SnTiO2Te (Pmm2)

This crystal was built from PbTiO2S (Pmm2; itself made from PbTiO3 by substitution) by replacing Pb by Sn, then replacing S by Te.

Our DFT code relaxed the cell in LDA, with our DFT code's soft PAW datasets, plane waves to 420 eV, Gaussian smearing of 0.1 eV.

Computing times, on virtual CPUs of a shared Intel Xeon (Granite Rapids) server
Method | k-points | One run
LDA (our DFT code) | 11×8×10 | 3.3 min on 1 CPU
r2SCAN (VASP) | 11×8×10 | not given
HSE06 (our DFT code) | 6×5×6 | 1.7 min on 4 CPUs
One run is the wall time to compute the 5-atom cell from scratch, at fixed geometry with those k-points, plus any analysis of its bands, orbitals and charges, which differs between methods.

The cell's proportions changed by 35% as it relaxed. A machine-learned potential finds that this structure, once disturbed, distorts and gains at least 122 meV per atom. The density of states is a broadened average over interpolated bands, and can be 20% or more from the value at the Fermi level itself.

The crystal is orthorhombic (Pmm2). Its primitive cell in extended XYZ format, in Å:
5
Lattice="3.655 0 0 0 4.9209 0 0 0 5.3031" pbc="T T T"
O 0 2.46 3.113
O 1.827 2.46 5.233
Te 1.827 0 2.309
Ti 1.827 2.46 3.521
Sn 0 0 0.09

At 0 K, LDA finds it unstable, with imaginary vibration at the zone centre (down to 153i cm⁻¹).

Formation energy (eV/atom): LDA gives −1.582
Volume per atom (Å³): LDA gives 19.08
Density of states at E_F (states/eV per atom): LDA gives 0.09
Highest phonon at Γ (cm⁻¹): LDA gives 797

It has no band gap in LDA, and the states at the Fermi level are mainly Te p and Sn p. r2SCAN in our DFT code has no result, as it relaxes the parent to another structure. The machine-learned potential MACE-MPA-0 has no result, as it relaxes the parent to another structure.